Relaxed structures: GaAl2PAs2

In GaAl2PAs2, every As atom was replaced by N or Sb. Each began in the structure of GaAl2PAs2, and the atoms and the lattice relaxed within its symmetry.

GaAl2PAs2 (P3m1), relaxed in r2SCAN (GPAW):
{"group": "P3m1", "cell": {"a": 3.97, "c": 9.72}, "sites": [["Al", "1a", 0, 0, 0.9943], ["Al", "1b", "1/3", "2/3", 0.673], ["As", "1b", "1/3", "2/3", 0.4201], ["As", "1c", "2/3", "1/3", 0.0802], ["Ga", "1c", "2/3", "1/3", 0.3329], ["P", "1a", 0, 0, 0.7495]]}

GaAl2PAs2 (P3m1), relaxed in LDA (CP2K):
{"group": "P3m1", "cell": {"a": 3.932, "c": 9.629}, "sites": [["Al", "1a", 0, 0, 0.9944], ["Al", "1b", "1/3", "2/3", 0.6729], ["As", "1b", "1/3", "2/3", 0.4198], ["As", "1c", "2/3", "1/3", 0.0804], ["Ga", "1c", "2/3", "1/3", 0.3329], ["P", "1a", 0, 0, 0.7495]]}

GaAl2PN2 (P3m1), relaxed in LDA (CP2K):
{"group": "P3m1", "cell": {"a": 3.316, "c": 8.398}, "sites": [["Al", "1a", 0, 0, 0.0351], ["Al", "1b", "1/3", "2/3", 0.6253], ["Ga", "1c", "2/3", "1/3", 0.3312], ["N", "1b", "1/3", "2/3", 0.4027], ["N", "1c", "2/3", "1/3", 0.098], ["P", "1a", 0, 0, 0.7576]]}

GaAl2PSb2 (P3m1), relaxed in PBEsol (VASP):
{"group": "P3m1", "cell": {"a": 4.184, "c": 10.262}, "sites": [["Al", "1a", 0, 0, 0.9802], ["Al", "1b", "1/3", "2/3", 0.6857], ["Ga", "1c", "2/3", "1/3", 0.333], ["P", "1a", 0, 0, 0.7486], ["Sb", "1b", "1/3", "2/3", 0.4257], ["Sb", "1c", "2/3", "1/3", 0.0768]]}

GaAl2PSb2 (P3m1), relaxed in r2SCAN (GPAW):
{"group": "P3m1", "cell": {"a": 4.189, "c": 10.277}, "sites": [["Al", "1a", 0, 0, 0.9811], ["Al", "1b", "1/3", "2/3", 0.6847], ["Ga", "1c", "2/3", "1/3", 0.3329], ["P", "1a", 0, 0, 0.7494], ["Sb", "1b", "1/3", "2/3", 0.4253], ["Sb", "1c", "2/3", "1/3", 0.0766]]}

GaAl2PSb2 (P3m1), held on the lattice of GaAl2PAs2, relaxed in PBEsol (VASP):
{"group": "P3m1", "cell": {"a": 3.964, "c": 9.702}, "sites": [["Al", "1a", 0, 0, 0.9763], ["Al", "1b", "1/3", "2/3", 0.6904], ["Ga", "1c", "2/3", "1/3", 0.3336], ["P", "1a", 0, 0, 0.7423], ["Sb", "1b", "1/3", "2/3", 0.4296], ["Sb", "1c", "2/3", "1/3", 0.0778]]}
